Relaxed structures: Ge2SiC

The amount of S in Ge2SiC was varied, by putting it in place of one C atom in cells of 28 and 16 atoms. In each cell the atoms and the lattice relaxed.

Ge2SiC (R3m), relaxed in LDA (SIESTA):
{"group": "R3m", "cell": {"a": 3.555, "c": 17.736}, "sites": [["C", "3a", 0, 0, 0.2539], ["Ge", "3a", 0, 0, 0.7494], ["Ge", "3a", 0, 0, 0.8863], ["Si", "3a", 0, 0, 0.3603]]}

S substituting for C in Ge2SiC (R3m), 14.3% S, relaxed in r2SCAN (VASP):
{"group": "R3", "cell": {"a": 9.753, "c": 17.603}, "sites": [["C", "9b", 0.0478, 0.2255, 0.7797], ["C", "9b", 0.1355, 0.698, 0.1098], ["Ge", "3a", 0, 0, 0.6044], ["Ge", "3a", 0, 0, 0.7439], ["Ge", "9b", 0.0445, 0.2407, 0.4098], ["Ge", "9b", 0.0516, 0.2465, 0.2705], ["Ge", "9b", 0.1038, 0.7248, 0.7411], ["Ge", "9b", 0.1414, 0.716, 0.6056], ["S", "3a", 0, 0, 0.1073], ["Si", "3a", 0, 0, 0.2325], ["Si", "9b", 0.0487, 0.2363, 0.8874], ["Si", "9b", 0.1421, 0.7095, 0.2168]]}

S substituting for C in Ge2SiC (R3m), 14.3% S, relaxed in PBEsol (GPAW):
{"group": "R3", "cell": {"a": 9.726, "c": 17.655}, "sites": [["C", "9b", 0.0458, 0.2255, 0.6364], ["C", "9b", 0.1374, 0.6988, 0.9663], ["Ge", "3a", 0, 0, 0.4626], ["Ge", "3a", 0, 0, 0.6016], ["Ge", "9b", 0.0436, 0.2397, 0.2675], ["Ge", "9b", 0.0523, 0.2474, 0.1284], ["Ge", "9b", 0.1039, 0.7248, 0.5988], ["Ge", "9b", 0.1412, 0.7159, 0.4633], ["S", "3a", 0, 0, 0.9635], ["Si", "3a", 0, 0, 0.0891], ["Si", "9b", 0.0484, 0.2364, 0.7439], ["Si", "9b", 0.1424, 0.7092, 0.0732]]}

S substituting for C in Ge2SiC (R3m), 14.3% S, relaxed in LDA (SIESTA):
{"group": "R3", "cell": {"a": 9.696, "c": 17.56}, "sites": [["C", "9b", 0.0311, 0.8033, 0.9859], ["C", "9b", 0.1542, 0.4416, 0.3156], ["Ge", "3a", 0, 0, 0.6843], ["Ge", "3a", 0, 0, 0.8235], ["Ge", "9b", 0.0453, 0.6083, 0.0201], ["Ge", "9b", 0.0493, 0.808, 0.4891], ["Ge", "9b", 0.1368, 0.4268, 0.6854], ["Ge", "9b", 0.1384, 0.4194, 0.8247], ["S", "3a", 0, 0, 0.3226], ["Si", "3a", 0, 0, 0.1965], ["Si", "9b", 0.0421, 0.8087, 0.8789], ["Si", "9b", 0.1456, 0.4305, 0.208]]}

S substituting for C in Ge2SiC (R3m), 25% S, relaxed in r2SCAN (VASP):
{"group": "R3m", "cell": {"a": 7.522, "c": 17.504}, "sites": [["C", "9b", 0.176, 0.352, 0.5761], ["Ge", "3a", 0, 0, 0.604], ["Ge", "3a", 0, 0, 0.744], ["Ge", "9b", 0.0009, 0.5005, 0.7559], ["Ge", "9b", 0.0699, 0.535, 0.6188], ["S", "3a", 0, 0, 0.2594], ["Si", "3a", 0, 0, 0.1362], ["Si", "9b", 0.1715, 0.343, 0.4679]]}

S substituting for C in Ge2SiC (R3m), 25% S, relaxed in PBEsol (GPAW):
{"group": "R3m", "cell": {"a": 7.522, "c": 17.487}, "sites": [["C", "9b", 0.1763, 0.3526, 0.0767], ["Ge", "3a", 0, 0, 0.1019], ["Ge", "3a", 0, 0, 0.2423], ["Ge", "9b", 0.0655, 0.5328, 0.1184], ["Ge", "9b", 0.1669, 0.3339, 0.5895], ["S", "3a", 0, 0, 0.7608], ["Si", "3a", 0, 0, 0.636], ["Si", "9b", 0.1724, 0.3448, 0.9684]]}

S substituting for C in Ge2SiC (R3m), 25% S, relaxed in LDA (SIESTA):
{"group": "R3m", "cell": {"a": 7.507, "c": 17.385}, "sites": [["C", "9b", 0.1777, 0.3553, 0.0767], ["Ge", "3a", 0, 0, 0.1021], ["Ge", "3a", 0, 0, 0.2423], ["Ge", "9b", 0.0636, 0.5318, 0.1182], ["Ge", "9b", 0.167, 0.3339, 0.5899], ["S", "3a", 0, 0, 0.761], ["Si", "3a", 0, 0, 0.6357], ["Si", "9b", 0.1726, 0.3453, 0.9681]]}
